Relaxed structures: TiZrVTe6

Biaxial strain was applied to TiZrVTe6 in the (001) plane. Positive strain is tensile. Indices refer to the conventional cell of the ordered crystal (Cm). The atoms and the rest of the lattice relaxed, so that the only stress is the imposed one.

TiZrVTe6 (Cm), -0.8% biaxial strain in the (001) plane, spin-polarized, relaxed in r2SCAN+rVV10:
{"group": "Cm", "cell": {"a": 14.748, "b": 3.783, "c": 9.463, "beta": 108.61}, "sites": [["Te", "2a", 0.0288, 0, 0.3141], ["Te", "2a", 0.148, 0.5, 0.0332], ["Te", "2a", 0.1938, 0.5, 0.6385], ["Te", "2a", 0.3098, 0, 0.3636], ["Te", "2a", 0.3475, 0, 0.9696], ["Te", "2a", 0.4728, 0.5, 0.6827], ["Ti", "2a", 0.1701, 0.5, 0.3389], ["V", "2a", 0.3338, 0, 0.6664], ["Zr", "2a", 0.4954, 0.5, 0.9931]]}

TiZrVTe6 (Cm), -0.8% biaxial strain in the (001) plane, spin-polarized, relaxed in rVV10:
{"group": "Cm", "cell": {"a": 14.804, "b": 3.827, "c": 9.51, "beta": 108.21}, "sites": [["Te", "2a", 0.0271, 0, 0.3154], ["Te", "2a", 0.1494, 0.5, 0.0318], ["Te", "2a", 0.1934, 0.5, 0.6405], ["Te", "2a", 0.3108, 0, 0.3633], ["Te", "2a", 0.3469, 0, 0.9684], ["Te", "2a", 0.4728, 0.5, 0.6816], ["Ti", "2a", 0.1698, 0.5, 0.3394], ["V", "2a", 0.3335, 0, 0.6652], ["Zr", "2a", 0.4964, 0.5, 0.9944]]}

TiZrVTe6 (Cm), +0.8% biaxial strain in the (001) plane, spin-polarized, relaxed in r2SCAN+rVV10:
{"group": "Cm", "cell": {"a": 14.977, "b": 3.844, "c": 9.423, "beta": 109.15}, "sites": [["Te", "2a", 0.0306, 0, 0.3195], ["Te", "2a", 0.1492, 0.5, 0.028], ["Te", "2a", 0.1932, 0.5, 0.6391], ["Te", "2a", 0.3037, 0, 0.3594], ["Te", "2a", 0.3546, 0, 0.9693], ["Te", "2a", 0.4681, 0.5, 0.6835], ["Ti", "2a", 0.3295, 0, 0.6607], ["V", "2a", 0.1667, 0.5, 0.3341], ["Zr", "2a", 0.0043, 0, 0.0064]]}

TiZrVTe6 (Cm), +0.8% biaxial strain in the (001) plane, spin-polarized, relaxed in rVV10:
{"group": "Cm", "cell": {"a": 15.033, "b": 3.889, "c": 9.447, "beta": 108.63}, "sites": [["Te", "2a", 0.0307, 0, 0.3211], ["Te", "2a", 0.1499, 0.5, 0.0285], ["Te", "2a", 0.1922, 0.5, 0.6398], ["Te", "2a", 0.3038, 0, 0.3567], ["Te", "2a", 0.3534, 0, 0.9715], ["Te", "2a", 0.4698, 0.5, 0.6816], ["Ti", "2a", 0.3299, 0, 0.6603], ["V", "2a", 0.1669, 0.5, 0.3353], ["Zr", "2a", 0.0035, 0, 0.0052]]}

TiZrVTe6 (Cm), +1.6% biaxial strain in the (001) plane, spin-polarized, relaxed in r2SCAN+rVV10:
{"group": "Cm", "cell": {"a": 15.095, "b": 3.874, "c": 9.406, "beta": 109.42}, "sites": [["Te", "2a", 0.0322, 0, 0.3203], ["Te", "2a", 0.1475, 0.5, 0.0269], ["Te", "2a", 0.1948, 0.5, 0.6401], ["Te", "2a", 0.3022, 0, 0.3584], ["Te", "2a", 0.356, 0, 0.9706], ["Te", "2a", 0.4666, 0.5, 0.6822], ["Ti", "2a", 0.3296, 0, 0.6609], ["V", "2a", 0.1668, 0.5, 0.3343], ["Zr", "2a", 0.0043, 0, 0.0062]]}

TiZrVTe6 (Cm), +1.6% biaxial strain in the (001) plane, spin-polarized, relaxed in rVV10:
{"group": "Cm", "cell": {"a": 15.152, "b": 3.92, "c": 9.416, "beta": 108.87}, "sites": [["Te", "2a", 0.0325, 0, 0.3224], ["Te", "2a", 0.1482, 0.5, 0.0271], ["Te", "2a", 0.1939, 0.5, 0.6413], ["Te", "2a", 0.3022, 0, 0.3553], ["Te", "2a", 0.3548, 0, 0.9731], ["Te", "2a", 0.4683, 0.5, 0.6801], ["Ti", "2a", 0.3298, 0, 0.6602], ["V", "2a", 0.1671, 0.5, 0.3356], ["Zr", "2a", 0.0033, 0, 0.0049]]}

TiZrVTe6 (Cm), +1.6% biaxial strain in the (001) plane, other dimensions held, spin-polarized, relaxed in r2SCAN+rVV10:
{"group": "Cm", "cell": {"a": 15.105, "b": 3.874, "c": 9.457, "beta": 109.16}, "sites": [["Te", "2a", 0.032, 0, 0.3193], ["Te", "2a", 0.1476, 0.5, 0.0279], ["Te", "2a", 0.1948, 0.5, 0.639], ["Te", "2a", 0.3023, 0, 0.3596], ["Te", "2a", 0.3559, 0, 0.9693], ["Te", "2a", 0.4668, 0.5, 0.6835], ["Ti", "2a", 0.3297, 0, 0.6609], ["V", "2a", 0.1667, 0.5, 0.3342], ["Zr", "2a", 0.0042, 0, 0.0064]]}

TiZrVTe6 (Cm), +1.6% biaxial strain in the (001) plane, other dimensions held, spin-polarized, relaxed in rVV10:
{"group": "Cm", "cell": {"a": 15.162, "b": 3.92, "c": 9.493, "beta": 108.7}, "sites": [["Te", "2a", 0.0321, 0, 0.3208], ["Te", "2a", 0.1485, 0.5, 0.029], ["Te", "2a", 0.1936, 0.5, 0.6396], ["Te", "2a", 0.3025, 0, 0.357], ["Te", "2a", 0.3545, 0, 0.9711], ["Te", "2a", 0.4685, 0.5, 0.6819], ["Ti", "2a", 0.3298, 0, 0.6601], ["V", "2a", 0.167, 0.5, 0.3356], ["Zr", "2a", 0.0033, 0, 0.0051]]}
